Computed properties of Rh3Pd2Ni2 (R3m)

This crystal was built from Co3Pd2Ni2 (R3m; itself made from Co by substitution) by replacing Co by Rh.

The geometry is from PBE (420 eV cutoff) under symmetry constraints. Values from the machine-learned potential MACE-MPA-0 follow a separate relaxation.

Computing times, on virtual CPUs of a shared Intel Xeon (Granite Rapids) server
Method | k-points | One run
PBE | 16×16×16 | 3.4 min on 16 CPUs
MACE-MPA-0 | n/a | under 1 s on 1 CPU
One run is the wall time to compute the 7-atom cell from scratch, at fixed geometry with those k-points, plus any analysis of its bands, orbitals and charges, which differs between methods.

The density of states is a broadened average over interpolated bands, and can be 20% or more from the value at the Fermi level itself. Bulk Rh3Pd2Ni2 was computed with parallel spins. At its relaxed geometry under PBE, one antiparallel start ends about 45 meV per magnetic atom higher, and no other order was tried.

data_Rh3Pd2Ni2
_symmetry_space_group_name_H-M 'R3m'
_symmetry_Int_Tables_number 160
_cell_length_a 2.703
_cell_length_b 2.703
_cell_length_c 45.323
_cell_angle_alpha 90
_cell_angle_beta 90
_cell_angle_gamma 120
loop_
_atom_site_label
_atom_site_fract_x
_atom_site_fract_y
_atom_site_fract_z
Rh1 0 0 0.0007
Rh2 0 0 0.4309
Rh3 0 0 0.7155
Ni1 0 0 0.57
Ni2 0 0 0.143
Pd1 0 0 0.2832
Pd2 0 0 0.8566

Property | PBE | MACE-MPA-0
Formation energy (eV/atom) | 0.051 | 0.050
Spin moment per atom (μB) | 0.27 | n/a
Volume per atom (Å³) | 13.66 | 13.72
Bulk modulus (GPa) | n/a | 211
Density of states at E_F (states/eV per atom) | 1.66 | n/a

It has no band gap in PBE, and the states at the Fermi level are mainly Rh d, Ni d and Pd d.

At 0 K, MACE-MPA-0 finds no imaginary vibration at the zone centre. In PBE it is unstable against its elements.